Computed properties of In4CSeS (Imma)

In4CSeS was derived from Y4CS2 (Cmmm) by replacing 50% of the S by Se in an ordered pattern, then replacing Y by In.

We optimised the atoms and lattice with plane-wave PBEsol in VASP, keeping the symmetry. For comparison we relaxed it with the machine-learned potential PET-MAD-S 1.6 and r2SCAN (VASP).

Computing times, on virtual CPUs of a shared Intel Xeon server
Method | k-points | One run
PBEsol (VASP) | 5×5×5 | 1.9 min on 8 CPUs
r2SCAN (VASP) | 5×5×5 | 2.5 min on 16 CPUs
PET-MAD-S 1.6 | n/a | under 1 s on 1 CPU
One run is the wall time to compute the 14-atom cell from scratch, at fixed geometry with those k-points, plus any analysis of its bands, orbitals and charges, which differs between methods.

The cell's proportions changed by 25% as it relaxed. A machine-learned potential finds that this structure, once disturbed, distorts and gains at least 122 meV per atom. The formation energy's elemental references include diamond-cubic C and the S8 molecule. The density of states is a broadened average over interpolated bands, and can be 20% or more from the value at the Fermi level itself.

{"space_group": "Imma (No. 74)", "abc_angstrom": [7.483, 12.342, 7.071], "angles": [90, 90, 90], "sites": [["C", "4c", 0.25, 0.25, 0.25], ["Se", "4b", 0, 0, 0.5], ["S", "4a", 0, 0, 0], ["In", "4e", 0, 0.25, 0.5048], ["In", "4e", 0, 0.75, 0.0068], ["In", "8g", 0.25, 0.0684, 0.25]]}

Method | Formation energy (eV/atom) | Volume per atom (Å³) | Bulk modulus (GPa) | Density of states within 0.4 eV of E_F (states/eV per atom)
PBEsol | 0.244 | 23.32 | n/a | 0.30
PET-MAD-S 1.6 | 0.154 | 23.88 | 49 | n/a
r2SCAN | n/a | 23.88 | n/a | 0.28

It has no band gap in PBEsol, and the states at the Fermi level are mainly In s and In p.

At 0 K, PET-MAD-S 1.6 finds it unstable, with imaginary vibration at the zone centre (down to 96i cm⁻¹). In PBEsol it is unstable against its elements.